Computed properties of Ga6N2As3Sb (Cm)

Ga6N2As3Sb was derived from Ga6P2As3Sb (Cm; itself made from GaP by substitution) by replacing P by N.

Structure relaxed by PBE in a DFT program. Relaxed separately: the machine-learned potential PET-MAD-S 1.6.

Computing times, on virtual CPUs of a shared Intel Xeon (Granite Rapids) server
Method | k-points | One run
PBE | 7×4×7 | 2.8 min on 2 CPUs
r2SCAN | 7×4×7 | 4.9 min on 1 CPU
PET-MAD-S 1.6 | n/a | under 1 s on 1 CPU
One run is the wall time to compute the 12-atom cell from scratch, at fixed geometry with those k-points, plus any analysis of its bands, orbitals and charges, which differs between methods.

The density of states is a broadened average over interpolated bands, and can be 20% or more from the value at the Fermi level itself.

{"space_group": "Cm (No. 8)", "abc_angstrom": [16.832, 3.783, 7.748], "angles": [90, 103.29, 90], "sites": [["N", "2a", 0.2512, 0, 0.3817], ["N", "2a", 0.2543, 0, 0.87], ["Ga", "2a", 0.9832, 0, 0.9926], ["Ga", "2a", 0.0034, 0, 0.5013], ["Ga", "2a", 0.6925, 0, 0.3568], ["Ga", "2a", 0.3085, 0, 0.1595], ["Ga", "2a", 0.6958, 0, 0.8366], ["Ga", "2a", 0.3115, 0, 0.6521], ["As", "2a", 0.9055, 0, 0.6926], ["As", "2a", 0.5964, 0, 0.5494], ["As", "2a", 0.9033, 0, 0.2122], ["Sb", "2a", 0.5942, 0, 0.0452]]}

Method | Formation energy (eV/atom) | Volume per atom (Å³) | Bulk modulus (GPa) | Density of states within 0.4 eV of E_F (states/eV per atom)
PBE | −0.047 | 20.00 | n/a | 0.13
PET-MAD-S 1.6 | −0.151 | 19.27 | 84 | n/a

It has no band gap in PBE.

At 0 K, PET-MAD-S 1.6 finds no imaginary vibration in a supercell of 24 atoms.